Relaxed structures: Cu2Ga2SSe3

In Cu2Ga2SSe3, every Cu atom was replaced by Li or Au. Each began in the structure of Cu2Ga2SSe3, and the atoms and the lattice relaxed within its symmetry.

Cu2Ga2SSe3 (C2), relaxed in PBEsol (our DFT code):
{"group": "C2", "cell": {"a": 12.196, "b": 5.502, "c": 5.488, "beta": 116.41}, "sites": [["Cu", "4c", 0.1178, 0.9996, 0.8518], ["Ga", "4c", 0.1233, 0.4798, 0.3788], ["S", "2b", 0, 0.2361, 0.5], ["Se", "2a", 0, 0.7438, 0], ["Se", "4c", 0.2498, 0.2346, 0.2387]]}

Cu2Ga2SSe3 (C2), relaxed in optPBE-vdW (VASP):
{"group": "C2", "cell": {"a": 12.455, "b": 5.643, "c": 5.623, "beta": 116.45}, "sites": [["Cu", "4c", 0.1176, 0.9997, 0.8503], ["Ga", "4c", 0.1234, 0.4801, 0.3783], ["S", "2b", 0, 0.2405, 0.5], ["Se", "2a", 0, 0.7402, 0], ["Se", "4c", 0.2497, 0.2338, 0.2419]]}

Cu2Ga2SSe3 (C2), relaxed in AM05 (SIESTA):
{"group": "C2", "cell": {"a": 12.331, "b": 5.573, "c": 5.545, "beta": 116.36}, "sites": [["Cu", "4c", 0.1161, 0.0016, 0.8461], ["Ga", "4c", 0.123, 0.4789, 0.3793], ["S", "2b", 0, 0.238, 0.5], ["Se", "2a", 0, 0.7413, 0], ["Se", "4c", 0.2496, 0.2338, 0.24]]}

Li2Ga2SSe3 (C2), relaxed in PBEsol (our DFT code):
{"group": "C2", "cell": {"a": 12.017, "b": 5.809, "c": 5.731, "beta": 117.76}, "sites": [["Ga", "4c", 0.1237, 0.4814, 0.379], ["Li", "4c", 0.1172, 0.9986, 0.8547], ["S", "2b", 0, 0.2627, 0.5], ["Se", "2a", 0, 0.7177, 0], ["Se", "4c", 0.2499, 0.2338, 0.2609]]}

Li2Ga2SSe3 (C2), relaxed in HSEsol (our DFT code):
{"group": "C2", "cell": {"a": 11.976, "b": 5.784, "c": 5.713, "beta": 117.79}, "sites": [["Ga", "4c", 0.1236, 0.4815, 0.3789], ["Li", "4c", 0.1177, 0.9984, 0.8559], ["S", "2b", 0, 0.2638, 0.5], ["Se", "2a", 0, 0.7162, 0], ["Se", "4c", 0.2499, 0.2341, 0.2631]]}

Au2Ga2SSe3 (C2), relaxed in optPBE-vdW (VASP):
{"group": "C2", "cell": {"a": 12.246, "b": 6.049, "c": 6.172, "beta": 119.07}, "sites": [["Au", "4c", 0.1317, 0.0039, 0.5563], ["Ga", "4c", 0.1244, 0.5061, 0.8972], ["S", "2b", 0, 0.6915, 0.5], ["Se", "2a", 0, 0.2625, 0], ["Se", "4c", 0.2261, 0.809, 0.2056]]}

Au2Ga2SSe3 (C2), relaxed in r2SCAN (our DFT code):
{"group": "C2", "cell": {"a": 12.09, "b": 5.991, "c": 6.056, "beta": 118.99}, "sites": [["Au", "4c", 0.1301, 0.0035, 0.5525], ["Ga", "4c", 0.1242, 0.5073, 0.8946], ["S", "2b", 0, 0.6912, 0.5], ["Se", "2a", 0, 0.2689, 0], ["Se", "4c", 0.2279, 0.8052, 0.2047]]}

Au2Ga2SSe3 (C2), relaxed in HSEsol (our DFT code):
{"group": "C2", "cell": {"a": 12.211, "b": 5.834, "c": 5.752, "beta": 117.66}, "sites": [["Au", "4c", 0.1102, 0.9783, 0.765], ["Ga", "4c", 0.1265, 0.496, 0.3661], ["S", "2b", 0, 0.3002, 0.5], ["Se", "2a", 0, 0.7382, 0], ["Se", "4c", 0.2347, 0.2105, 0.2516]]}

Au2Ga2SSe3 (C2), relaxed in HSE06 (VASP):
{"group": "C2", "cell": {"a": 12.318, "b": 5.945, "c": 5.943, "beta": 118.75}, "sites": [["Au", "4c", 0.1236, 0.0085, 0.5164], ["Ga", "4c", 0.1246, 0.5062, 0.8925], ["S", "2b", 0, 0.6955, 0.5], ["Se", "2a", 0, 0.2675, 0], ["Se", "4c", 0.2321, 0.7998, 0.2094]]}

Au2Ga2SSe3 (C2), relaxed in rev-vdW-DF2 (CP2K):
{"group": "C2", "cell": {"a": 12.312, "b": 5.936, "c": 5.886, "beta": 117.68}, "sites": [["Au", "4c", 0.1145, 0.9795, 0.7427], ["Ga", "4c", 0.128, 0.501, 0.3591], ["S", "2b", 0, 0.3035, 0.5], ["Se", "2a", 0, 0.7491, 0], ["Se", "4c", 0.2296, 0.1973, 0.2414]]}

Au2Ga2SSe3 (C2), relaxed in AM05 (SIESTA):
{"group": "C2", "cell": {"a": 12.361, "b": 5.893, "c": 5.839, "beta": 117.27}, "sites": [["Au", "4c", 0.112, 0.9813, 0.7478], ["Ga", "4c", 0.1266, 0.4978, 0.3607], ["S", "2b", 0, 0.3016, 0.5], ["Se", "2a", 0, 0.7462, 0], ["Se", "4c", 0.2321, 0.2011, 0.2459]]}
